Relaxed structures: Ge7Si

The amount of Ga in Ge7Si was varied, by putting it in place of one Ge atom (site 2 of 7) in cells of 32 and 8 atoms. In each cell the atoms and the lattice relaxed.

Ge7Si (P3m1), relaxed in optB88-vdW (VASP):
{"group": "P3m1", "cell": {"a": 4.059, "c": 13.329}, "sites": [["Ge", "1a", 0, 0, 0.0909], ["Ge", "1a", 0, 0, 0.408], ["Ge", "1a", 0, 0, 0.5953], ["Ge", "1a", 0, 0, 0.9029], ["Ge", "1b", "1/3", "2/3", 0.6597], ["Ge", "1c", "2/3", "1/3", 0.1548], ["Ge", "1c", "2/3", "1/3", 0.3441], ["Si", "1b", "1/3", "2/3", 0.8442]]}

Ge7Si (P3m1), relaxed in MS2 (GPAW):
{"group": "P3m1", "cell": {"a": 3.982, "c": 13.066}, "sites": [["Ge", "1a", 0, 0, 0.0914], ["Ge", "1a", 0, 0, 0.4077], ["Ge", "1a", 0, 0, 0.595], ["Ge", "1a", 0, 0, 0.9035], ["Ge", "1b", "1/3", "2/3", 0.659], ["Ge", "1c", "2/3", "1/3", 0.1551], ["Ge", "1c", "2/3", "1/3", 0.3441], ["Si", "1b", "1/3", "2/3", 0.8442]]}

Ga substituting for Ge (site 2 of 7) in Ge7Si (P3m1), 3.57% Ga, relaxed in r2SCAN (VASP):
{"group": "P3m1", "cell": {"a": 7.95, "c": 13.093}, "sites": [["Ga", "1a", 0, 0, 0.4092], ["Ge", "1a", 0, 0, 0.0918], ["Ge", "1a", 0, 0, 0.5932], ["Ge", "1a", 0, 0, 0.9042], ["Ge", "1b", "1/3", "2/3", 0.1559], ["Ge", "1b", "1/3", "2/3", 0.3447], ["Ge", "1c", "2/3", "1/3", 0.6586], ["Ge", "3d", 0.0001, 0.5, 0.9038], ["Ge", "3d", 0.0008, 0.5004, 0.5941], ["Ge", "3d", 0.1659, 0.3317, 0.6598], ["Ge", "3d", 0.3293, 0.1647, 0.3437], ["Ge", "3d", 0.3349, 0.1675, 0.1563], ["Ge", "3d", 0.5, 0.0001, 0.0908], ["Ge", "3d", 0.5016, 0.0033, 0.4069], ["Si", "1c", "2/3", "1/3", 0.8438], ["Si", "3d", 0.1669, 0.3338, 0.8442]]}

Ga substituting for Ge (site 2 of 7) in Ge7Si (P3m1), 3.57% Ga, relaxed in PBEsol (GPAW):
{"group": "P3m1", "cell": {"a": 7.969, "c": 13.115}, "sites": [["Ga", "1a", 0, 0, 0.4092], ["Ge", "1a", 0, 0, 0.0917], ["Ge", "1a", 0, 0, 0.5936], ["Ge", "1a", 0, 0, 0.904], ["Ge", "1b", "1/3", "2/3", 0.1559], ["Ge", "1b", "1/3", "2/3", 0.3448], ["Ge", "1c", "2/3", "1/3", 0.6585], ["Ge", "3d", 0, 0.5, 0.0908], ["Ge", "3d", 0.0001, 0.5, 0.9038], ["Ge", "3d", 0.0009, 0.5004, 0.5941], ["Ge", "3d", 0.1659, 0.3318, 0.6598], ["Ge", "3d", 0.3295, 0.1647, 0.3436], ["Ge", "3d", 0.335, 0.1675, 0.1562], ["Ge", "3d", 0.5017, 0.0034, 0.4068], ["Si", "1c", "2/3", "1/3", 0.8438], ["Si", "3d", 0.167, 0.3339, 0.8443]]}

Ga substituting for Ge (site 2 of 7) in Ge7Si (P3m1), 3.57% Ga, relaxed in optB88-vdW (VASP):
{"group": "P3m1", "cell": {"a": 8.102, "c": 13.351}, "sites": [["Ga", "1a", 0, 0, 0.4096], ["Ge", "1a", 0, 0, 0.091], ["Ge", "1a", 0, 0, 0.5928], ["Ge", "1a", 0, 0, 0.9034], ["Ge", "1b", "1/3", "2/3", 0.1559], ["Ge", "1b", "1/3", "2/3", 0.345], ["Ge", "1c", "2/3", "1/3", 0.6593], ["Ge", "3d", 0, 0.5, 0.9032], ["Ge", "3d", 0, 0.5, 0.0904], ["Ge", "3d", 0.001, 0.5005, 0.5945], ["Ge", "3d", 0.1657, 0.3314, 0.6605], ["Ge", "3d", 0.3278, 0.1639, 0.3438], ["Ge", "3d", 0.3348, 0.1674, 0.1561], ["Ge", "3d", 0.5019, 0.0037, 0.4072], ["Si", "1c", "2/3", "1/3", 0.8437], ["Si", "3d", 0.1669, 0.3338, 0.8441]]}

Ga substituting for Ge (site 2 of 7) in Ge7Si (P3m1), 3.57% Ga, relaxed in MS2 (GPAW):
{"group": "P3m1", "cell": {"a": 7.954, "c": 13.097}, "sites": [["Ga", "1a", 0, 0, 0.4094], ["Ge", "1a", 0, 0, 0.0917], ["Ge", "1a", 0, 0, 0.5938], ["Ge", "1a", 0, 0, 0.9039], ["Ge", "1b", "1/3", "2/3", 0.1558], ["Ge", "1b", "1/3", "2/3", 0.3446], ["Ge", "1c", "2/3", "1/3", 0.6587], ["Ge", "3d", 0, 0.5, 0.0908], ["Ge", "3d", 0.0001, 0.5, 0.9037], ["Ge", "3d", 0.0008, 0.5004, 0.5943], ["Ge", "3d", 0.166, 0.3319, 0.6599], ["Ge", "3d", 0.3299, 0.165, 0.3433], ["Ge", "3d", 0.335, 0.1675, 0.156], ["Ge", "3d", 0.5015, 0.003, 0.407], ["Si", "1c", "2/3", "1/3", 0.8439], ["Si", "3d", 0.167, 0.3339, 0.8444]]}

Ga substituting for Ge (site 2 of 7) in Ge7Si (P3m1), 14.3% Ga, spin-polarized, relaxed in r2SCAN (VASP):
8
Lattice="1.9805 -3.4302 0 -3.9609 0 0 0 0 -13.2344" pbc="T T T"
Ge 0 0 -11.964
Si -1.98 -1.143 -11.182
Ge -1.98 -1.143 -8.756
Ge 0 0 -7.872
Ga 0 0 -5.421
Ge 0 -2.287 -4.496
Ge 0 -2.287 -2.055
Ge 0 0 -1.191

Ga substituting for Ge (site 2 of 7) in Ge7Si (P3m1), 14.3% Ga, spin-polarized, relaxed in PBEsol (GPAW):
8
Lattice="1.9842 -3.4367 0 -3.9683 0 0 0 0 -13.2722" pbc="T T T"
Ge 0 0 -11.998
Si -1.984 -1.146 -11.214
Ge -1.984 -1.146 -8.783
Ge 0 0 -7.9
Ga 0 0 -5.441
Ge 0 -2.291 -4.504
Ge 0 -2.291 -2.058
Ge 0 0 -1.191

Ga substituting for Ge (site 2 of 7) in Ge7Si (P3m1), 14.3% Ga, spin-polarized, relaxed in optB88-vdW (VASP):
8
Lattice="2.0158 -3.4915 0 -4.0316 0 0 0 0 -13.4727" pbc="T T T"
Ge 0 0 -12.171
Si -2.016 -1.164 -11.38
Ge -2.016 -1.164 -8.917
Ge 0 0 -8.003
Ga 0 0 -5.515
Ge 0 -2.328 -4.596
Ge 0 -2.328 -2.1
Ge 0 0 -1.21

Ga substituting for Ge (site 2 of 7) in Ge7Si (P3m1), 14.3% Ga, spin-polarized, relaxed in MS2 (GPAW):
8
Lattice="1.98 -3.4295 0 -3.96 0 0 0 0 -13.2607" pbc="T T T"
Ge 0 0 -11.987
Si -1.98 -1.143 -11.207
Ge -1.98 -1.143 -8.781
Ge 0 0 -7.896
Ga 0 0 -5.44
Ge 0 -2.286 -4.493
Ge 0 -2.286 -2.049
Ge 0 0 -1.189
